Relaxed structures: Sc6Pd5In

One point defect at a time was put into Sc6Pd5In: Sc vacancy (next to 1 In, 7 Pd and 6 Sc); Pd vacancy (site 1 of 3); Pd vacancy (site 3 of 3). The perfect cell has 24 atoms. Its lattice was held, and the atoms relaxed.

Sc6Pd5In (C2/m), relaxed in r2SCAN:
{"group": "C2/m", "cell": {"a": 8.192, "b": 14.12, "c": 4.715, "beta": 125.1}, "sites": [["In", "2b", 0, 0.5, 0], ["Pd", "2c", 0, 0, 0.5], ["Pd", "4g", 0, 0.1689, 0], ["Pd", "4h", 0, 0.3438, 0.5], ["Sc", "4i", 0.2345, 0, 0.2346], ["Sc", "8j", 0.2434, 0.1726, 0.7434]]}

Sc6Pd5In (C2/m), relaxed in PBEsol:
{"group": "C2/m", "cell": {"a": 8.124, "b": 13.993, "c": 4.672, "beta": 125.07}, "sites": [["In", "2b", 0, 0.5, 0], ["Pd", "2c", 0, 0, 0.5], ["Pd", "4g", 0, 0.1692, 0], ["Pd", "4h", 0, 0.3437, 0.5], ["Sc", "4i", 0.2344, 0, 0.2345], ["Sc", "8j", 0.2433, 0.1725, 0.7433]]}

A neutral Sc vacancy (next to 1 In, 7 Pd and 6 Sc) in Sc6Pd5In (C2/m), 24-atom cell, relaxed in r2SCAN:
23
Lattice="-2.3564 -3.3504 -7.0602 -2.3564 -3.3504 7.0602 -4.7169 6.7037 0" pbc="T T T"
In -4.69 -0.111 -6.798
Sc -4.752 1.759 -4.607
Pd -7.087 3.288 -4.641
Sc -5.09 -1.727 -4.245
Sc -2.356 -1.592 -2.508
Pd -4.359 0.225 -2.377
Pd -4.297 -3.635 -2.279
Sc -7.085 1.056 -2.348
Pd -5.1 3.141 -2.284
Sc -4.84 -1.629 -0.325
Sc -4.58 5.135 -0.299
Pd -2.347 0.014 -0.017
Sc -4.692 1.566 -0.014
In -7.087 3.295 -0.044
Sc -4.738 -5.151 0.196
Pd -7.102 0.177 0.359
Pd -4.726 3.556 1.946
Pd -4.697 -0.206 2.036
Pd -4.715 -3.26 2.267
Sc -2.321 -1.603 2.315
Sc -6.769 1.72 2.694
Sc -4.667 -1.238 4.593
Pd -2.701 -3.115 4.692

A neutral Sc vacancy (next to 1 In, 7 Pd and 6 Sc) in Sc6Pd5In (C2/m), 24-atom cell, relaxed in PBEsol:
23
Lattice="-2.3352 -3.3238 -6.9963 -2.3352 -3.3238 6.9963 -4.6744 6.6504 0" pbc="T T T"
In -4.649 -0.114 -6.728
Sc -4.708 1.744 -4.565
Pd -7.021 3.257 -4.596
Sc -5.037 -1.721 -4.2
Sc -2.334 -1.58 -2.481
Pd -4.308 0.231 -2.358
Pd -4.249 -3.612 -2.262
Sc -7.019 1.022 -2.325
Pd -5.063 3.111 -2.263
Sc -4.802 -1.616 -0.336
Sc -4.538 5.101 -0.302
Pd -2.329 0.019 -0.021
Sc -4.653 1.553 -0.013
In -7.024 3.269 -0.04
Sc -4.694 -5.109 0.19
Pd -7.04 0.175 0.362
Pd -4.683 3.526 1.927
Pd -4.653 -0.208 2.008
Pd -4.673 -3.23 2.251
Sc -2.3 -1.592 2.293
Sc -6.709 1.703 2.682
Sc -4.629 -1.202 4.549
Pd -2.689 -3.078 4.647

A neutral Pd vacancy (site 1 of 3) in Sc6Pd5In (C2/m), 24-atom cell, relaxed in r2SCAN:
{"group": "C2/m", "cell": {"a": 8.192, "b": 14.12, "c": 8.197, "beta": 109.75}, "sites": [["In", "4i", 0.2484, 0.5, 0.2507], ["Pd", "2a", 0, 0, 0], ["Pd", "4g", 0, 0.3395, 0], ["Pd", "4h", 0, 0.1576, 0.5], ["Pd", "8j", 0.2483, 0.1718, 0.2498], ["Sc", "4i", 0.1312, 0.5, 0.8636], ["Sc", "4i", 0.1365, 0, 0.3692], ["Sc", "8j", 0.1206, 0.3288, 0.3797], ["Sc", "8j", 0.1214, 0.1713, 0.8781]]}

A neutral Pd vacancy (site 1 of 3) in Sc6Pd5In (C2/m), 24-atom cell, relaxed in PBEsol:
{"group": "C2/m", "cell": {"a": 8.124, "b": 13.993, "c": 8.129, "beta": 109.81}, "sites": [["In", "4i", 0.2497, 0.5, 0.2492], ["Pd", "2a", 0, 0, 0], ["Pd", "4g", 0, 0.3405, 0], ["Pd", "4h", 0, 0.1575, 0.5], ["Pd", "8j", 0.2473, 0.1727, 0.2495], ["Sc", "4i", 0.1306, 0.5, 0.862], ["Sc", "4i", 0.138, 0, 0.3701], ["Sc", "8j", 0.1204, 0.3293, 0.38], ["Sc", "8j", 0.1212, 0.1714, 0.8783]]}

A neutral Pd vacancy (site 3 of 3) in Sc6Pd5In (C2/m), 24-atom cell, relaxed in r2SCAN:
23
Lattice="-2.3564 -3.3504 -7.0602 -2.3564 -3.3504 7.0602 -4.7169 6.7037 0" pbc="T T T"
Pd -2.353 -3.295 -4.708
Sc -4.715 -1.72 -4.597
Sc -4.72 1.715 -4.613
Sc -2.37 -1.628 -2.44
Sc -7.091 1.64 -2.441
Pd -4.728 0.084 -2.335
Pd -4.716 3.353 -2.226
Sc -4.716 -5.106 -0.04
Sc -4.712 -1.593 -0.04
Pd -2.357 0.001 0.046
Sc -4.713 1.554 0.009
In -2.37 3.35 0.005
In -7.062 3.355 0.005
Sc -4.719 5.151 0.009
Pd -7.072 0.002 0.053
Pd -4.716 3.353 2.129
Pd -4.714 -3.35 2.164
Pd -4.718 -0.054 2.352
Sc -7.068 1.64 2.447
Sc -2.356 -1.629 2.463
Sc -4.701 -1.72 4.62
Sc -4.697 1.715 4.619
Pd -7.06 3.271 4.725

A neutral Pd vacancy (site 3 of 3) in Sc6Pd5In (C2/m), 24-atom cell, relaxed in PBEsol:
23
Lattice="-2.3352 -3.3238 -6.9963 -2.3352 -3.3238 6.9963 -4.6744 6.6504 0" pbc="T T T"
Pd -2.322 -3.263 -4.677
Sc -4.672 -1.709 -4.551
Sc -4.679 1.704 -4.571
Sc -2.353 -1.616 -2.414
Sc -7.032 1.633 -2.419
Pd -4.687 0.092 -2.326
Pd -4.673 3.326 -2.2
Sc -4.674 -5.057 -0.049
Sc -4.669 -1.589 -0.049
Pd -7.009 0.002 0.042
Sc -4.671 1.539 0.01
In -6.991 3.33 0.013
In -2.356 3.322 0.013
Sc -4.676 5.113 0.01
Pd -2.336 0.001 0.055
Pd -4.673 3.326 2.127
Pd -4.671 -3.323 2.151
Pd -4.685 -0.06 2.32
Sc -2.335 -1.613 2.445
Sc -7.003 1.624 2.425
Sc -4.655 -1.706 4.582
Sc -4.65 1.695 4.578
Pd -6.995 3.236 4.671
